Relaxed structures: AgBiSCl2

Films of AgBiSCl2 with (100) faces were cut to different thicknesses. Each has the bulk's composition, and bare surfaces. The in-plane lattice was held at the bulk's, and all atoms relaxed.

AgBiSCl2 (Cmcm), relaxed in PBEsol (GPAW):
{"group": "Cmcm", "cell": {"a": 3.979, "b": 13.567, "c": 8.6}, "sites": [["Ag", "4a", 0, 0, 0], ["Bi", "4c", 0, 0.2867, 0.75], ["Cl", "8f", 0, 0.3424, 0.0641], ["S", "4c", 0, 0.0807, 0.25]]}

The (100) surface of AgBiSCl2 (Cmcm), 4.0 Å film, relaxed in PBEsol (GPAW):
20
Lattice="8.5997 0 0 0 13.5669 0 0 0 14.9958" pbc="T T F"
Cl 4.68 2.539 6.013
Cl 8.219 2.539 6.013
Cl 0.38 11.027 6.013
Cl 3.92 11.027 6.013
S 6.45 5.89 6.585
S 2.15 7.677 6.585
Ag 0 6.783 7.076
Ag 4.3 6.783 7.076
Bi 2.15 3.143 7.341
Bi 6.45 10.424 7.341
Bi 6.45 3.641 7.655
Bi 2.15 9.926 7.655
Ag 0 0 7.92
Ag 4.3 0 7.92
S 2.15 0.893 8.41
S 6.45 12.673 8.41
Cl 0.38 4.244 8.983
Cl 3.92 4.244 8.983
Cl 4.68 9.323 8.983
Cl 8.219 9.323 8.983

The (100) surface of AgBiSCl2 (Cmcm), 6.0 Å film, relaxed in PBEsol (GPAW):
30
Lattice="8.5997 0 0 0 13.5669 0 0 0 16.9916" pbc="T T F"
Cl 0.152 1.682 5.56
Cl 4.148 1.682 5.56
Cl 4.452 11.885 5.56
Cl 8.448 11.885 5.56
Bi 2.15 2.838 6.482
S 6.45 5.781 6.509
S 2.15 7.786 6.509
Bi 6.45 10.729 6.482
Ag 0 6.783 6.752
Ag 4.3 6.783 6.752
Ag 0 0 8.496
Ag 4.3 0 8.496
S 2.15 1.109 8.496
Bi 6.45 4.215 8.496
Cl 0.563 4.339 8.496
Cl 3.736 4.339 8.496
Cl 4.863 9.228 8.496
Cl 8.036 9.228 8.496
Bi 2.15 9.351 8.496
S 6.45 12.458 8.496
Ag 0 6.783 10.24
Ag 4.3 6.783 10.24
Bi 2.15 2.838 10.509
S 6.45 5.781 10.483
S 2.15 7.786 10.483
Bi 6.45 10.729 10.509
Cl 0.152 1.682 11.432
Cl 4.148 1.682 11.432
Cl 4.452 11.885 11.432
Cl 8.448 11.885 11.432

The (100) surface of AgBiSCl2 (Cmcm), 8.0 Å film, relaxed in PBEsol (GPAW):
40
Lattice="8.5997 0 0 0 13.5669 0 0 0 18.9875" pbc="T T F"
S 6.45 5.76 6.139
S 2.15 7.807 6.139
Cl 4.726 2.095 6.414
Cl 8.174 2.095 6.414
Cl 0.426 11.472 6.414
Cl 3.874 11.472 6.414
Ag 0 6.783 6.476
Ag 4.3 6.783 6.476
Bi 2.15 2.943 7.042
Bi 6.45 10.624 7.042
Bi 6.45 3.922 7.846
Bi 2.15 9.644 7.846
Ag 0 0 8.427
Ag 4.3 0 8.427
Cl 0.567 4.623 8.448
Cl 3.733 4.623 8.448
Cl 4.867 8.944 8.448
Cl 8.033 8.944 8.448
S 2.15 1.113 8.798
S 6.45 12.454 8.798
S 6.45 5.67 10.19
S 2.15 7.897 10.19
Cl 4.867 2.16 10.539
Cl 8.033 2.16 10.539
Cl 0.567 11.406 10.539
Cl 3.733 11.406 10.539
Ag 0 6.783 10.561
Ag 4.3 6.783 10.561
Bi 2.15 2.861 11.142
Bi 6.45 10.706 11.142
Bi 6.45 3.84 11.945
Bi 2.15 9.727 11.945
Ag 0 0 12.512
Ag 4.3 0 12.512
Cl 0.426 4.688 12.574
Cl 3.874 4.688 12.574
Cl 4.726 8.878 12.574
Cl 8.174 8.878 12.574
S 2.15 1.023 12.848
S 6.45 12.544 12.848
